Crystal record: BaMnWHfO6 (F-43m)

This crystal was derived from BaMnWSnO6 (F-43m) by replacing Sn by Hf.

VASP relaxed the cell in PBEsol, with PBE PAW potentials (O, Mn_pv, Ba_sv, Hf_pv, W_sv), a 520 eV cutoff, Gaussian smearing of 0.1 eV. A copy was also relaxed with the machine-learned potential CHGNet 0.3.0.

Computing times, on virtual CPUs of a shared server
Method | k-points | One run
PBEsol (VASP) | 7×7×7 | 4.6 min on 1 CPU
CHGNet 0.3.0 | n/a | under 1 s on 1 CPU
One run is the wall time to compute the 10-atom cell from scratch, at fixed geometry with those k-points, plus any analysis of its bands, orbitals and charges, which differs between methods.

A machine-learned potential finds that this structure, once disturbed, distorts and gains at least 576 meV per atom. The last PBEsol run on this cell left a force of 0.20 eV/Å and a stress of 0.9 GPa, so it isn't at rest in the electronic state that this run found. PBEsol often misses the gap of magnetic compounds like this one. The formation energy's elemental references include antiferromagnetic fcc Mn. The density of states is a broadened average over interpolated bands, and can be 20% or more from the value at the Fermi level itself. Bulk BaMnWHfO6 was computed with parallel spins. At its relaxed geometry under PBEsol, one antiparallel start ends about 135 meV per magnetic atom higher, and no other order was tried.

The crystal is cubic (F-43m). Its primitive cell in JSON:
{"lattice_angstrom": [[0.0, 3.9569, 3.9569], [3.9569, 0.0, 3.9569], [3.9569, 3.9569, 0.0]], "species": ["O", "O", "O", "O", "O", "O", "Mn", "Hf", "Ba", "W"], "fractional": [[0.7457, 0.2543, 0.2543], [0.2543, 0.7457, 0.7457], [0.2543, 0.7457, 0.2543], [0.7457, 0.2543, 0.7457], [0.2543, 0.2543, 0.7457], [0.7457, 0.7457, 0.2543], [0.0, 0.0, 0.0], [0.25, 0.25, 0.25], [0.75, 0.75, 0.75], [0.5, 0.5, 0.5]]}

Property | Method and value
Formation energy (eV/atom) | PBEsol gives −1.905
Spin moment per atom (μB) | PBEsol gives 0.39
Volume per atom (Å³) | PBEsol gives 12.39, CHGNet 0.3.0 gives 13.66
Density of states at E_F (states/eV per atom) | PBEsol gives 0.81

It has no band gap in PBEsol, and the states at the Fermi level are mainly Hf d, Mn d and W d. In GPAW, PBEsol converged to another spin state. Local-orbital PBE in the program SIESTA disagrees on the density of states at E_F, giving 0.47 states/eV per atom.

At 0 K, CHGNet 0.3.0 finds it unstable, with imaginary vibration at the zone centre (down to 335i cm⁻¹).